Relaxed structures: Cd4Te3Se

In Cd4Te3Se, one Te atom in 12 was replaced by Cl or Sb. All runs used one cell of 32 atoms, in which the atoms and the lattice relaxed.

Cl substituting for Te in Cd4Te3Se (P-43m), 1 in 12, relaxed in PBE (VASP):
{"group": "I-42m", "cell": {"a": 13.078, "c": 12.986}, "sites": [["Cd", "8i", 0.1297, 0.1297, 0.6192], ["Cd", "8i", 0.1325, 0.1325, 0.1207], ["Cd", "16j", 0.1267, 0.3691, 0.3782], ["Cl", "2a", 0, 0, 0], ["Se", "8i", 0.2498, 0.2498, 0.9975], ["Te", "2b", 0, 0, 0.5], ["Te", "4c", 0, 0.5, 0], ["Te", "16j", 0.002, 0.248, 0.7529]]}

Sb substituting for Te in Cd4Te3Se (P-43m), 1 in 12, relaxed in PBE (VASP):
{"group": "I-42m", "cell": {"a": 13.026, "c": 13.016}, "sites": [["Cd", "8i", 0.1274, 0.1274, 0.1155], ["Cd", "8i", 0.1288, 0.1288, 0.6219], ["Cd", "16j", 0.1294, 0.3703, 0.8791], ["Sb", "2a", 0, 0, 0], ["Se", "8i", 0.2487, 0.2487, 0.5001], ["Te", "2b", 0, 0, 0.5], ["Te", "4c", 0, 0.5, 0], ["Te", "16j", 0.0007, 0.2497, 0.2494]]}
